Relaxed structures from a DFT study of B on O's site in ZrO2 (Pca21)

They can include metastable forms and reference structures, such as a clean host or a free molecule. Learned potentials proposed many of the starting structures, and made any amorphous part.

A periodic cell (BO127Zr64, charge -2, atomic moments summing to 0.7 μB), relaxed in r2SCAN:
192
Lattice="0 10.1442 10.1948 0 10.1442 -10.1948 -10.5722 10.1442 0" pbc="T T T"
O -1.218 10.324 -8.929
O -3.884 15.02 -8.926
O -6.512 15.412 -8.917
O -9.138 20.096 -8.913
O -2.016 13.008 -8.41
O -7.224 18.1 -8.372
Zr -0.162 8.966 -7.658
Zr -2.814 11.32 -7.653
Zr -5.453 14.03 -7.658
Zr -8.09 16.403 -7.654
O -1.434 10.31 -6.386
O -4.102 15.033 -6.377
O -6.721 15.406 -6.374
O -1.509 15.38 -6.383
O -9.36 20.065 -6.374
O -0.712 7.948 -5.834
O -3.379 12.329 -5.836
O -6.002 13.03 -5.82
O -0.758 12.967 -5.832
O -8.633 17.4 -5.819
O -3.369 17.414 -5.827
O -6.001 18.092 -5.835
O -8.562 22.342 -5.708
Zr -2.48 8.968 -5.111
Zr -5.125 11.327 -5.111
Zr -7.768 14.037 -5.111
Zr -2.48 14.02 -5.114
Zr -10.411 16.402 -5.114
Zr -5.128 16.402 -5.111
Zr -7.771 19.112 -5.111
Zr -10.39 21.487 -5.106
O -1.216 5.256 -3.837
O -3.862 9.957 -3.824
O -1.223 10.326 -3.828
O -6.496 10.359 -3.803
O -9.151 15.025 -3.839
O -3.87 15.027 -3.829
O -6.505 15.405 -3.831
O -1.236 15.389 -3.825
O -9.149 20.065 -3.805
O -3.863 20.094 -3.826
O -6.503 20.474 -3.824
O -9.148 25.154 -3.763
O -1.935 7.951 -3.291
O -4.575 12.339 -3.281
O -7.227 13.037 -3.276
O -1.937 13.025 -3.264
O -9.872 17.4 -3.286
O -4.577 17.405 -3.275
O -7.212 18.091 -3.292
O -1.927 18.095 -3.286
O -9.881 22.453 -3.24
O -7.209 23.165 -3.169
Zr -0.165 3.893 -2.561
Zr -2.804 6.263 -2.561
Zr -5.453 8.963 -2.556
Zr -0.162 8.964 -2.562
Zr -2.803 11.329 -2.561
Zr -5.446 14.035 -2.566
Zr -0.151 14.045 -2.569
Zr -8.093 16.398 -2.577
Zr -2.802 16.393 -2.572
Zr -5.456 19.1 -2.553
Zr -8.092 11.339 -2.55
Zr -8.1 21.462 -2.548
O -1.431 5.249 -1.301
O -4.075 9.961 -1.274
O -6.718 10.336 -1.266
O -1.43 10.338 -1.277
O -9.351 15.034 -1.307
O -4.066 15.027 -1.279
O -6.709 15.41 -1.287
O -1.422 15.412 -1.278
O -9.372 20.1 -1.261
O -4.073 20.099 -1.28
O -6.722 20.463 -1.263
O -9.358 25.175 -1.249
O -0.729 7.952 -0.756
O -8.635 17.418 -0.779
O -3.367 22.482 -0.75
O -0.707 2.891 -0.715
O -3.354 7.263 -0.727
O -5.993 7.961 -0.724
O -8.639 12.341 -0.73
O -3.346 12.335 -0.729
O -5.989 13.023 -0.749
O -0.702 13.037 -0.716
O -3.346 17.404 -0.733
O -5.99 18.095 -0.725
O -0.704 18.106 -0.725
O -8.631 22.472 -0.706
O -5.98 23.184 -0.683
O -8.63 27.548 -0.704
Zr -2.5 3.893 -0.022
Zr -5.132 6.258 -0.008
Zr -7.768 8.968 0
Zr -2.479 8.96 -0.009
Zr -10.404 11.334 0.005
Zr -5.126 11.334 -0.004
Zr -7.764 14.047 -0.009
Zr -2.472 14.03 -0.018
Zr -10.403 16.409 -0.031
Zr -5.128 16.396 -0.007
Zr -7.773 19.078 0.034
Zr -2.484 19.104 -0.015
Zr -10.409 21.476 -0.007
Zr -5.133 21.462 -0.002
Zr -7.771 24.178 -0.005
Zr -10.407 26.551 -0.006
O -1.266 5.314 1.232
O -9.185 15.027 1.213
O -3.857 9.959 1.271
O -6.495 10.327 1.276
O -1.209 10.332 1.272
O -3.849 15.033 1.264
O -6.497 15.372 1.254
O -1.213 15.405 1.268
O -9.137 20.135 1.277
O -3.862 20.094 1.268
O -6.505 20.492 1.283
O -9.147 25.178 1.279
O -9.842 17.473 1.711
O -4.59 7.261 1.813
O -1.948 7.971 1.82
O -9.862 12.299 1.83
O -4.558 12.339 1.808
O -7.198 13.005 1.789
O -1.931 13.033 1.821
O -4.571 17.395 1.824
O -7.203 18.12 1.834
O -1.933 18.094 1.808
O -9.868 22.491 1.822
O -4.613 22.458 1.831
O -7.242 23.193 1.837
O -9.868 27.546 1.83
Zr -0.195 3.905 2.47
Zr -2.811 6.254 2.532
Zr -5.447 8.961 2.536
Zr -0.146 8.95 2.541
Zr -2.797 11.329 2.535
Zr -5.431 14.049 2.525
Zr -0.156 14.041 2.535
Zr -2.792 16.396 2.531
Zr -5.469 19.087 2.543
Zr -8.094 21.482 2.544
Zr -8.093 11.353 2.573
Zr -8.148 16.338 2.64
O -4.062 9.953 3.815
O -6.692 10.31 3.816
O -1.429 10.354 3.825
O -4.01 15.005 3.815
O -1.408 15.411 3.814
O -6.563 15.457 3.819
O -4.072 20.095 3.827
O -9.371 20.152 3.817
O -6.713 20.495 3.828
O -9.353 25.177 3.817
B -9.313 14.915 3.861
O -0.742 7.966 4.324
O -5.959 13.002 4.323
O -8.689 17.556 4.32
O -3.335 12.32 4.376
O -0.702 13.041 4.368
O -3.34 17.403 4.358
O -5.975 18.129 4.404
O -8.643 22.494 4.375
Zr -2.472 8.958 5.075
Zr -5.115 11.313 5.083
Zr -7.673 14.037 5.094
Zr -2.476 14.034 5.08
Zr -10.406 16.406 5.075
Zr -5.095 16.402 5.078
Zr -7.763 19.132 5.096
Zr -10.419 21.482 5.089
O -1.217 10.33 6.368
O -3.852 15.032 6.37
O -6.483 15.413 6.388
O -9.148 20.117 6.375
O -4.577 12.336 6.904
O -1.933 13.02 6.916
O -4.572 17.414 6.93
O -7.218 18.107 6.925
O -9.868 22.482 6.925
O -9.838 17.425 6.956
Zr -0.158 8.962 7.639
Zr -2.811 11.324 7.632
Zr -8.095 16.397 7.642
Zr -5.448 14.025 7.658
O -1.433 10.336 8.917
O -4.072 15.04 8.92
O -6.712 15.407 8.933
O -9.356 20.104 8.927

A periodic cell (BO127Zr64, charge +2, atomic moments summing to 0.7 μB), relaxed in r2SCAN:
192
Lattice="0 10.1442 10.1948 0 10.1442 -10.1948 -10.5722 10.1442 0" pbc="T T T"
O -1.21 10.333 -8.914
O -3.858 15.024 -8.907
O -6.506 15.405 -8.914
O -9.138 20.109 -8.91
O -7.217 18.099 -8.37
O -1.907 13.046 -8.306
Zr -0.142 8.943 -7.662
Zr -2.792 11.322 -7.653
Zr -5.451 14.034 -7.653
Zr -8.092 16.39 -7.668
O -1.363 10.397 -6.352
O -4.1 15.039 -6.358
O -6.723 15.393 -6.367
O -9.321 20.037 -6.371
O -0.708 7.954 -5.828
O -3.256 12.343 -5.806
O -5.975 13.017 -5.82
O -8.634 17.382 -5.824
O -3.35 17.409 -5.817
O -5.987 18.086 -5.835
O -8.522 22.303 -5.694
O -0.343 13.285 -5.601
Zr -2.459 8.964 -5.107
Zr -5.116 11.33 -5.092
Zr -7.764 14.026 -5.098
Zr -2.55 14.089 -5.077
Zr -10.407 16.387 -5.102
Zr -5.141 16.402 -5.097
Zr -7.742 19.071 -5.117
Zr -10.337 21.367 -5.054
O -9.402 24.865 -4.202
O -1.211 5.246 -3.818
O -3.856 9.942 -3.823
O -6.508 10.314 -3.844
O -1.21 10.3 -3.816
O -9.146 15.008 -3.807
O -3.883 15.021 -3.809
O -6.506 15.393 -3.811
O -1.287 15.386 -3.784
O -9.152 20.052 -3.827
O -3.842 20.083 -3.806
O -6.496 20.456 -3.817
O -1.844 18.025 -3.371
O -1.937 7.942 -3.284
O -4.586 12.32 -3.27
O -7.22 13.011 -3.267
O -1.952 12.993 -3.299
O -9.866 17.38 -3.262
O -4.558 17.409 -3.269
O -7.208 18.078 -3.275
O -9.884 22.379 -3.183
O -7.193 23.157 -3.2
Zr -2.795 6.247 -2.555
Zr -5.435 8.965 -2.556
Zr -8.094 11.316 -2.553
Zr -2.808 11.302 -2.552
Zr -0.152 3.885 -2.534
Zr -0.164 8.933 -2.545
Zr -5.465 14.02 -2.537
Zr -0.233 13.95 -2.538
Zr -8.087 16.389 -2.545
Zr -2.816 16.402 -2.54
Zr -5.441 19.096 -2.537
Zr -8.086 21.436 -2.54
O -9.325 25.161 -1.429
O -1.419 5.254 -1.276
O -4.067 9.954 -1.275
O -6.702 10.332 -1.279
O -1.419 10.322 -1.276
O -4.073 15.03 -1.266
O -6.716 15.395 -1.261
O -1.428 15.379 -1.262
O -9.336 20.076 -1.273
O -4.054 20.099 -1.263
O -6.696 20.476 -1.263
O -9.35 15.019 -1.214
O -0.695 2.888 -0.677
O -3.351 7.263 -0.734
O -5.999 7.947 -0.741
O -0.709 7.953 -0.722
O -8.626 12.328 -0.701
O -3.351 12.336 -0.741
O -6.006 13.036 -0.698
O -0.711 13.022 -0.705
O -8.626 17.405 -0.715
O -3.342 17.415 -0.733
O -5.993 18.098 -0.722
O -0.703 18.075 -0.734
O -8.617 22.459 -0.708
O -3.326 22.471 -0.704
O -5.956 23.178 -0.691
O -8.602 27.526 -0.715
Zr -2.479 3.899 -0.003
Zr -5.116 6.259 0.001
Zr -7.755 8.97 0.005
Zr -2.493 8.963 -0.009
Zr -10.39 11.328 0.014
Zr -5.115 11.329 -0.008
Zr -7.763 14.031 0.028
Zr -2.494 14.031 0.012
Zr -10.4 16.432 0.001
Zr -5.123 16.404 -0.005
Zr -7.759 19.114 -0.013
Zr -2.473 19.102 0.008
Zr -10.392 21.466 -0.014
Zr -5.107 21.463 0.01
Zr -7.747 24.157 -0.015
Zr -10.405 26.509 -0.044
O -9.149 25.162 1.217
O -1.227 5.296 1.254
O -3.865 9.962 1.273
O -6.504 10.334 1.27
O -1.225 10.355 1.255
O -3.857 15.041 1.28
O -6.497 15.416 1.279
O -1.21 15.417 1.274
O -9.138 20.11 1.269
O -3.852 20.095 1.281
O -6.489 20.466 1.283
O -9.139 15.042 1.414
O -4.582 7.264 1.813
O -1.934 7.97 1.808
O -4.556 12.347 1.797
O -1.937 13.046 1.837
O -9.849 17.427 1.831
O -4.575 17.41 1.821
O -7.217 18.107 1.829
O -1.937 18.113 1.843
O -9.862 22.47 1.831
O -4.555 22.473 1.844
O -7.215 23.167 1.823
O -9.857 27.543 1.791
O -9.854 12.34 1.888
O -7.211 13.025 1.859
Zr -0.171 3.94 2.461
Zr -2.824 6.28 2.538
Zr -5.445 8.964 2.531
Zr -0.167 9.004 2.5
Zr -2.795 11.341 2.537
Zr -5.418 14.044 2.509
Zr -0.16 14.03 2.539
Zr -5.422 19.113 2.546
Zr -8.079 21.472 2.549
Zr -8.067 11.309 2.562
Zr -2.798 16.407 2.555
Zr -8.053 16.473 2.574
O -1.494 5.261 3.814
O -4.04 9.936 3.819
O -6.668 10.301 3.817
O -1.405 10.373 3.811
O -4.075 15.03 3.831
O -6.742 15.347 3.829
O -1.428 15.403 3.831
O -9.335 20.07 3.825
O -4.043 20.113 3.829
O -6.698 20.456 3.825
O -9.351 25.164 3.808
O -0.74 8.034 4.296
O -5.887 12.957 4.326
O -6.047 18.049 4.341
O -3.314 12.305 4.391
O -0.686 13.036 4.387
O -8.706 17.28 4.417
O -3.371 17.418 4.378
O -8.624 22.458 4.383
B -9.864 14.293 4.694
Zr -2.485 8.99 5.068
Zr -5.076 11.261 5.108
Zr -7.532 13.87 5.11
Zr -2.468 14.018 5.099
Zr -5.116 16.395 5.103
Zr -7.772 19.091 5.074
Zr -10.406 21.469 5.093
Zr -0.03 6.425 5.189
O -1.216 10.318 6.377
O -3.865 15.015 6.382
O -6.538 15.388 6.395
O -9.153 20.059 6.38
O -4.564 12.321 6.933
O -1.922 13.027 6.945
O -4.593 17.39 6.92
O -7.22 18.109 6.911
O -9.867 22.454 6.942
O -9.832 17.32 6.993
Zr -0.154 8.966 7.658
Zr -2.789 11.329 7.655
Zr -5.405 14.019 7.682
Zr -8.021 16.45 7.695
O -1.403 10.31 8.92
O -4.046 15.024 8.939
O -6.681 15.4 8.94
O -9.343 20.088 8.936

A periodic cell (BO63Zr32, charge +1), relaxed in r2SCAN:
96
Lattice="10.5722 0 0 5.2861 -10.1442 0 5.2861 0 -10.1948" pbc="T T T"
Zr 16.003 -3.876 -10.177
O 9.275 -4.795 -8.976
O 14.623 -9.954 -8.929
O 19.922 -9.952 -8.915
O 17.254 -5.261 -8.888
O 11.986 -5.241 -8.883
O 14.632 -4.884 -8.903
O 6.702 -0.192 -8.93
O 11.981 -0.19 -8.932
O 11.291 -7.978 -8.457
O 16.533 -7.97 -8.36
O 8.551 -7.27 -8.397
O 13.933 -7.28 -8.431
O 5.976 -2.873 -8.351
O 11.283 -2.869 -8.382
O 8.62 -2.165 -8.361
O 13.928 -2.177 -8.386
Zr 10.323 -6.272 -7.916
Zr 13.051 -8.955 -7.706
Zr 18.32 -8.977 -7.667
Zr 13.094 -3.862 -7.698
Zr 5.131 -1.164 -7.654
Zr 15.666 -6.273 -7.615
Zr 7.752 -3.877 -7.648
Zr 10.388 -1.196 -7.646
O 9.14 -9.948 -6.352
O 14.412 -9.935 -6.373
O 9.171 -4.902 -6.398
O 11.793 -0.21 -6.371
O 6.515 -0.127 -6.371
O 6.474 -5.246 -6.345
O 14.346 -4.924 -6.342
O 12.351 -7.709 -5.989
O 10.053 -7.18 -5.851
B 11.395 -6.536 -5.876
O 12.502 -3.016 -5.85
O 7.281 -7.933 -5.839
O 15.128 -7.302 -5.818
O 7.213 -2.867 -5.817
O 4.559 -2.19 -5.844
O 9.875 -2.216 -5.82
Zr 10.711 -9.061 -5.061
Zr 16.042 -8.954 -5.107
Zr 8.088 -6.217 -5.104
Zr 10.777 -3.974 -5.087
Zr 5.447 -3.87 -5.086
Zr 8.138 -1.203 -5.112
Zr 13.347 -1.23 -5.117
Zr 13.434 -6.219 -4.89
O 9.36 -9.987 -3.827
O 14.654 -9.932 -3.828
O 6.771 -5.246 -3.805
O 9.378 -4.874 -3.803
O 14.732 -4.863 -3.761
O 6.704 -0.185 -3.843
O 12.028 -0.16 -3.836
O 12.09 -5.087 -3.668
O 8.717 -7.288 -3.357
O 6.027 -7.927 -3.295
O 11.352 -7.924 -3.342
O 6.015 -2.871 -3.274
O 11.299 -2.806 -3.31
O 3.375 -2.174 -3.317
O 8.637 -2.154 -3.266
O 13.973 -7.257 -3.159
Zr 7.785 -8.939 -2.574
Zr 10.449 -6.242 -2.56
Zr 10.43 -1.171 -2.563
Zr 13.053 -8.977 -2.543
Zr 5.18 -6.247 -2.494
Zr 7.798 -3.858 -2.541
Zr 13.098 -3.794 -2.465
Zr 5.139 -1.19 -2.55
O 9.161 -9.941 -1.282
O 14.44 -9.925 -1.267
O 3.87 -4.882 -1.266
O 9.154 -4.876 -1.264
O 1.241 -0.179 -1.287
O 6.512 -0.177 -1.284
O 6.525 -5.225 -1.245
O 11.775 -5.242 -1.224
O 7.21 -7.92 -0.787
O 9.853 -7.263 -0.774
O 4.545 -2.195 -0.765
O 12.482 -7.944 -0.747
O 1.912 -2.857 -0.682
O 7.214 -2.853 -0.724
O 9.858 -2.177 -0.735
O 4.598 -7.207 -0.633
Zr 5.448 -8.964 -0.035
Zr 10.726 -8.946 -0.004
Zr 8.103 -6.253 -0.013
Zr 13.319 -6.228 -0.034
Zr 5.447 -3.85 -0.013
Zr 2.806 -1.153 -0.007
Zr 8.096 -1.159 -0.017

A periodic cell (BO63Zr32, charge +1), relaxed in r2SCAN:
96
Lattice="10.5722 0 0 5.2861 -10.1442 0 5.2861 0 -10.1948" pbc="T T T"
Zr 10.75 -8.927 -10.154
Zr 13.364 -6.25 -10.16
Zr 10.732 -3.843 -10.158
Zr 13.377 -1.181 -10.163
O 17.298 -5.244 -8.991
O 14.641 -9.93 -8.947
O 19.947 -9.942 -8.906
O 9.386 -4.857 -8.873
O 14.664 -4.856 -8.949
O 6.724 -0.163 -8.908
O 12.012 -0.15 -8.926
O 12.021 -5.257 -8.798
O 16.621 -7.95 -8.386
O 6.006 -2.874 -8.415
O 11.348 -2.828 -8.398
O 8.667 -2.184 -8.411
O 11.293 -7.888 -8.345
O 8.686 -7.214 -8.32
O 13.965 -7.223 -8.348
O 13.927 -2.143 -8.308
Zr 13.051 -8.907 -7.664
Zr 18.386 -8.942 -7.651
Zr 15.768 -6.23 -7.708
Zr 7.774 -3.872 -7.683
Zr 13.145 -3.921 -7.661
Zr 5.143 -1.186 -7.653
Zr 10.421 -1.148 -7.713
Zr 10.446 -6.144 -7.515
O 9.181 -9.951 -6.361
O 14.452 -9.871 -6.39
O 6.567 -5.284 -6.39
O 14.629 -4.869 -6.42
O 11.848 -0.278 -6.374
O 6.513 -0.151 -6.366
O 9.063 -4.847 -6.309
O 15.291 -7.295 -5.867
O 7.212 -2.836 -5.867
O 9.813 -2.046 -5.914
O 7.276 -8.026 -5.801
O 12.51 -7.906 -5.829
O 9.902 -7.194 -5.765
O 4.555 -2.205 -5.823
B 12.035 -4.7 -5.696
O 12.462 -3.188 -5.671
Zr 16.063 -9.027 -5.118
Zr 10.732 -8.94 -5.097
Zr 8.059 -6.286 -5.094
Zr 13.617 -6.332 -5.144
Zr 5.507 -3.892 -5.121
Zr 13.405 -1.225 -5.114
Zr 8.061 -1.093 -5.148
Zr 10.318 -3.645 -4.876
O 11.992 -5.143 -4.249
O 9.33 -10 -3.854
O 14.615 -9.958 -3.821
O 6.695 -5.27 -3.8
O 14.68 -4.885 -3.821
O 6.704 -0.169 -3.814
O 11.978 -0.246 -3.815
O 9.251 -4.97 -3.725
O 8.717 -2.302 -3.436
O 5.977 -7.981 -3.28
O 11.28 -7.954 -3.259
O 8.617 -7.331 -3.269
O 6.017 -2.862 -3.276
O 3.35 -2.202 -3.277
O 13.923 -7.227 -3.209
O 11.254 -2.894 -3.122
Zr 7.74 -8.999 -2.55
Zr 13.078 -3.906 -2.609
Zr 5.13 -1.175 -2.552
Zr 13.058 -8.943 -2.534
Zr 5.147 -6.263 -2.52
Zr 10.336 -6.333 -2.515
Zr 7.732 -3.89 -2.516
Zr 10.391 -1.144 -2.506
O 11.808 -5.278 -1.437
O 9.145 -9.961 -1.292
O 14.423 -9.956 -1.258
O 3.861 -4.868 -1.265
O 6.509 -0.179 -1.27
O 6.497 -5.247 -1.21
O 9.13 -4.893 -1.244
O 1.206 -0.183 -1.249
O 7.229 -7.946 -0.719
O 12.52 -7.941 -0.709
O 4.596 -7.253 -0.706
O 9.852 -7.253 -0.712
O 1.969 -2.904 -0.736
O 7.228 -2.861 -0.729
O 4.593 -2.174 -0.729
O 9.844 -2.186 -0.714
Zr 10.762 -3.887 -0.083
Zr 10.754 -8.959 -0.002
Zr 13.428 -6.26 -0.001
Zr 2.801 -1.185 -0.012

A periodic cell (BO63Zr32, charge +3), relaxed in r2SCAN:
96
Lattice="10.5722 0 0 5.2861 -10.1442 0 5.2861 0 -10.1948" pbc="T T T"
Zr 10.731 -8.936 -10.187
Zr 13.381 -6.241 -10.182
O 9.263 -4.771 -9.008
O 14.609 -9.917 -8.929
O 19.918 -9.923 -8.902
O 17.254 -5.24 -8.935
O 14.632 -4.859 -8.929
O 6.7 -0.155 -8.922
O 11.976 -0.178 -8.929
O 11.969 -5.221 -8.846
O 16.565 -7.949 -8.373
O 8.604 -7.229 -8.375
O 11.291 -2.857 -8.369
O 5.995 -2.844 -8.393
O 8.625 -2.139 -8.355
O 13.943 -2.144 -8.392
O 11.299 -7.925 -8.34
O 13.926 -7.235 -8.35
Zr 10.295 -6.186 -7.912
Zr 13.085 -8.962 -7.714
Zr 18.32 -8.966 -7.656
Zr 15.715 -6.236 -7.67
Zr 7.746 -3.851 -7.674
Zr 13.121 -3.801 -7.715
Zr 10.399 -1.155 -7.677
Zr 5.144 -1.14 -7.657
O 14.43 -9.892 -6.37
O 6.517 -5.231 -6.366
O 9.225 -4.913 -6.424
O 14.439 -4.858 -6.383
O 11.808 -0.21 -6.369
O 6.531 -0.119 -6.365
O 9.143 -9.948 -6.335
B 11.417 -6.787 -5.912
O 7.296 -7.936 -5.825
O 15.19 -7.272 -5.821
O 10.107 -7.224 -5.769
O 12.486 -3.055 -5.845
O 7.239 -2.856 -5.833
O 4.569 -2.17 -5.843
O 9.882 -2.151 -5.829
O 12.377 -7.783 -5.689
Zr 16.064 -8.975 -5.088
Zr 8.061 -6.203 -5.087
Zr 5.494 -3.829 -5.099
Zr 10.677 -3.836 -5.054
Zr 13.346 -1.252 -5.104
Zr 8.128 -1.159 -5.115
Zr 10.671 -9.175 -4.982
Zr 13.646 -6.173 -4.977
O 12.017 -5.271 -3.908
O 9.318 -10.059 -3.787
O 14.644 -9.938 -3.827
O 6.762 -5.246 -3.803
O 9.362 -4.907 -3.826
O 14.742 -4.875 -3.792
O 6.702 -0.214 -3.824
O 12.01 -0.191 -3.82
O 8.673 -7.309 -3.355
O 6.013 -7.946 -3.272
O 6.016 -2.88 -3.266
O 11.269 -2.872 -3.301
O 3.357 -2.245 -3.312
O 8.662 -2.185 -3.309
O 11.261 -8.004 -3.249
O 13.984 -7.247 -3.204
Zr 10.401 -6.288 -2.552
Zr 13.047 -3.892 -2.557
Zr 7.764 -8.955 -2.539
Zr 13.045 -8.949 -2.545
Zr 5.198 -6.257 -2.468
Zr 7.801 -3.856 -2.534
Zr 5.124 -1.229 -2.501
Zr 10.414 -1.154 -2.549
O 9.139 -9.955 -1.265
O 14.445 -9.909 -1.27
O 11.774 -5.246 -1.312
O 3.855 -4.876 -1.308
O 9.15 -4.885 -1.276
O 1.21 -0.164 -1.264
O 6.511 -0.174 -1.279
O 6.53 -5.222 -1.226
O 1.917 -2.868 -0.761
O 9.84 -2.17 -0.751
O 7.202 -7.919 -0.739
O 12.494 -7.936 -0.745
O 9.835 -7.252 -0.733
O 7.213 -2.837 -0.729
O 4.549 -2.174 -0.716
O 4.6 -7.181 -0.612
Zr 13.316 -6.213 -0.06
Zr 10.727 -8.948 -0.016
Zr 10.72 -3.864 -0.032
Zr 5.459 -3.831 -0.017
Zr 2.773 -1.172 -0.012
Zr 8.091 -1.128 -0.029

A periodic cell (BO63Zr32, charge +2, atomic moments summing to 0.7 μB), relaxed in r2SCAN:
96
Lattice="10.5722 0 0 5.2861 -10.1442 0 5.2861 0 -10.1948" pbc="T T T"
Zr 10.738 -8.959 -10.187
Zr 13.37 -6.247 -10.17
Zr 13.373 -1.172 -10.184
Zr 8.09 -1.126 -10.183
O 17.26 -5.247 -8.987
O 14.61 -9.893 -8.931
O 19.928 -9.939 -8.912
O 11.987 -5.232 -8.86
O 14.629 -4.855 -8.936
O 9.311 -4.774 -8.949
O 6.705 -0.162 -8.91
O 11.989 -0.136 -8.928
O 11.302 -2.77 -8.459
O 11.295 -7.928 -8.357
O 16.58 -7.928 -8.376
O 5.975 -2.874 -8.385
O 8.628 -2.126 -8.358
O 8.639 -7.208 -8.348
O 13.916 -7.216 -8.311
O 13.905 -2.144 -8.335
Zr 13.035 -8.925 -7.68
Zr 18.353 -8.927 -7.666
Zr 15.72 -6.22 -7.71
Zr 10.402 -6.144 -7.735
Zr 7.748 -3.851 -7.695
Zr 5.132 -1.169 -7.661
Zr 10.4 -1.126 -7.69
Zr 13.02 -3.834 -7.62
O 9.169 -9.916 -6.356
O 14.428 -9.871 -6.362
O 6.497 -5.236 -6.389
O 9.115 -4.905 -6.385
O 14.46 -4.858 -6.373
O 11.819 -0.209 -6.374
O 6.532 -0.124 -6.362
O 9.868 -2.13 -5.865
O 7.295 -7.963 -5.806
O 15.22 -7.294 -5.844
O 12.52 -2.999 -5.757
O 7.217 -2.856 -5.839
O 4.577 -2.149 -5.821
O 12.341 -7.767 -5.652
O 10.049 -7.159 -5.673
B 11.375 -6.554 -5.56
Zr 10.646 -3.851 -5.176
Zr 16.065 -9.013 -5.084
Zr 8.032 -6.212 -5.083
Zr 5.473 -3.828 -5.109
Zr 8.117 -1.156 -5.129
Zr 13.364 -1.203 -5.124
Zr 10.696 -9.103 -5.015
Zr 13.708 -6.252 -5.04
O 11.666 -5.767 -4.329
O 9.311 -10.003 -3.809
O 14.644 -9.967 -3.822
O 6.676 -5.26 -3.818
O 9.292 -4.883 -3.824
O 14.615 -4.853 -3.786
O 6.704 -0.223 -3.829
O 11.982 -0.232 -3.818
O 5.992 -7.967 -3.267
O 8.61 -7.284 -3.283
O 11.324 -3.018 -3.256
O 5.999 -2.881 -3.275
O 3.361 -2.162 -3.295
O 8.677 -2.21 -3.323
O 13.958 -7.253 -3.227
O 11.201 -8.102 -3.123
Zr 10.343 -6.312 -2.562
Zr 7.78 -3.881 -2.558
Zr 10.41 -1.237 -2.554
Zr 7.747 -8.977 -2.538
Zr 13.052 -8.975 -2.533
Zr 5.166 -6.262 -2.479
Zr 5.138 -1.184 -2.529
Zr 13.129 -3.748 -2.415
O 11.824 -5.253 -1.442
O 14.45 -9.972 -1.275
O 9.168 -9.942 -1.269
O 3.895 -4.896 -1.26
O 9.144 -4.899 -1.279
O 1.227 -0.205 -1.266
O 6.526 -0.202 -1.264
O 6.53 -5.251 -1.237
O 7.227 -2.859 -0.751
O 4.52 -2.212 -0.781
O 7.23 -7.957 -0.718
O 12.539 -7.959 -0.71
O 4.604 -7.239 -0.675
O 9.865 -7.222 -0.671
O 1.942 -2.874 -0.675
O 9.86 -2.206 -0.738
Zr 10.707 -3.918 -0.052
Zr 10.755 -8.934 -0.023
Zr 13.381 -6.247 -0.023
Zr 5.469 -3.84 -0.007

A periodic cell (BO63Zr32, charge +3), relaxed in HSE06:
96
Lattice="10.5722 0 0 5.2861 -10.1442 0 5.2861 0 -10.1948" pbc="T T T"
Zr 10.742 -8.962 -10.19
Zr 13.38 -6.258 -10.165
Zr 10.75 -3.842 -10.184
Zr 8.093 -1.099 -10.16
O 17.26 -5.238 -8.981
O 9.311 -4.815 -8.953
O 19.942 -9.955 -8.915
O 14.63 -9.918 -8.925
O 14.642 -4.864 -8.926
O 6.726 -0.139 -8.9
O 11.996 -0.149 -8.926
O 11.989 -5.206 -8.822
O 11.301 -7.912 -8.395
O 16.581 -7.924 -8.386
O 8.626 -7.239 -8.356
O 13.937 -7.234 -8.355
O 5.979 -2.85 -8.395
O 11.304 -2.81 -8.422
O 8.662 -2.156 -8.404
O 13.937 -2.162 -8.385
Zr 10.36 -6.194 -7.796
Zr 13.046 -8.907 -7.672
Zr 15.72 -6.228 -7.683
Zr 7.738 -3.844 -7.686
Zr 13.099 -3.811 -7.674
Zr 10.404 -1.143 -7.667
Zr 18.337 -8.944 -7.65
Zr 5.146 -1.156 -7.647
O 14.412 -9.892 -6.367
O 6.486 -5.213 -6.377
O 9.125 -4.857 -6.381
O 14.423 -4.888 -6.366
O 11.808 -0.195 -6.372
O 6.513 -0.063 -6.354
O 9.155 -9.926 -6.347
O 12.454 -3.025 -5.851
O 7.195 -2.811 -5.877
O 4.546 -2.182 -5.873
O 9.865 -2.135 -5.861
O 7.286 -7.931 -5.821
O 12.332 -7.63 -5.769
O 15.2 -7.313 -5.846
O 10.044 -7.124 -5.704
B 11.348 -6.463 -5.619
Zr 16.08 -9.007 -5.071
Zr 8.047 -6.192 -5.082
Zr 5.479 -3.82 -5.095
Zr 10.631 -3.811 -5.074
Zr 8.118 -1.153 -5.119
Zr 13.366 -1.223 -5.136
Zr 10.698 -9.059 -5.007
Zr 13.741 -6.259 -4.969
O 11.682 -5.724 -4.389
O 9.342 -10.008 -3.82
O 14.664 -9.978 -3.82
O 6.728 -5.234 -3.797
O 9.32 -4.883 -3.796
O 14.689 -4.882 -3.761
O 6.722 -0.185 -3.837
O 12.014 -0.215 -3.82
O 3.4 -2.19 -3.383
O 8.718 -2.239 -3.361
O 6.021 -7.956 -3.277
O 8.649 -7.296 -3.313
O 11.374 -2.988 -3.27
O 6.045 -2.841 -3.314
O 11.249 -8.056 -3.179
O 13.997 -7.282 -3.219
Zr 10.362 -6.305 -2.552
Zr 10.42 -1.222 -2.554
Zr 7.763 -8.964 -2.541
Zr 13.052 -8.978 -2.523
Zr 5.199 -6.274 -2.45
Zr 7.787 -3.864 -2.535
Zr 5.14 -1.181 -2.549
Zr 13.223 -3.661 -2.288
O 11.833 -5.204 -1.452
O 9.17 -9.97 -1.268
O 14.446 -9.98 -1.279
O 9.136 -4.91 -1.264
O 1.226 -0.191 -1.264
O 6.508 -0.193 -1.269
O 6.522 -5.229 -1.207
O 3.893 -4.939 -1.243
O 4.41 -2.331 -0.917
O 7.177 -2.826 -0.753
O 9.823 -2.227 -0.782
O 12.516 -7.952 -0.731
O 7.221 -7.934 -0.748
O 4.593 -7.259 -0.671
O 9.859 -7.24 -0.705
O 1.885 -2.823 -0.643
Zr 10.753 -8.935 -0.007
Zr 13.359 -6.263 -0.02
Zr 10.703 -3.907 -0.048
Zr 8.094 -1.156 -0.004
